ScZrP2 (R-3m)

The starting structure is a calculated one from the Alexandria database (agm003186652).

r2SCAN: meta-GGA DFT (our DFT code), gave the structure
PBEsol: plane-wave DFT (our DFT code), relaxed for itself

Computing times, on virtual CPUs of a shared AMD EPYC server
Method | k-points | One run
r2SCAN (our DFT code) | 12×12×12 | 45 s on 1 CPU
PBEsol (our DFT code) | 12×12×12 | 20 s on 1 CPU
LAK (VASP) | 12×12×12 | not given
TM (VASP) | 12×12×12 | not given
HSE06 (our DFT code) | 10×10×10 | 30 s on 6 CPUs
HSEsol+SOC (our DFT code) | 10×10×10 | 92 s on 16 CPUs
One run is the wall time to compute the 4-atom cell from scratch, at fixed geometry with those k-points, plus any analysis of its bands, orbitals and charges, which differs between methods.

The formation energy's elemental references include orthorhombic P. The plasma energy is the unscreened one, from the bands' slopes on the Fermi surface, which was sampled on a fine grid of its own, and not on the k-mesh. It is not the plasmon's energy, which is shifted by transitions between bands. Among metals that have been measured, Drude fits to optical data mostly come within 10% of such values for simple and noble metals. They are up to about 40% lower for transition metals and their compounds, and lower still for strongly correlated ones. The mean over directions is a root mean square. The resistivity is only the part that phonons cause in a perfect, ordered crystal, by the Boltzmann equation with harmonic phonons and no thermal expansion. In tests, half of 74 compounds measured 1.1 to 2 times r2SCAN's value, or 1.2 to 2.1 times PBEsol's, in part from their defects. A quarter measured more, carbides often several times as much, and a few about a third less than was computed. The mean over directions is the inverse of the mean conductivity, and is near a polycrystal's value.

Method | Formation energy (eV/atom) | Volume per atom (Å³) | Resistivity from phonons at 300 K (mean over directions), in μΩ cm | Drude plasma energy (mean over directions), in eV
r2SCAN | −1.644 | 18.58 | 19.4 | 5.31
PBEsol | −1.529 | 17.93 | 18.1 | 5.28

It has no band gap in r2SCAN, and the states at the Fermi level are mainly Zr d and Sc d. It has none in HSE06 or HSEsol+SOC either.

At 0 K, r2SCAN finds no imaginary vibration in a supercell of 256 atoms.

The crystal is trigonal (R-3m). Its primitive cell in fractional coordinates:
a, b, c = 3.739, 3.739, 6.506 Å; α, β, γ = 90°, 106.7°, 120°
P 0.5008 0.2504 0.7512
P 0.4992 0.7496 0.2488
Sc 0 0 0
Zr 0 0.5 0.5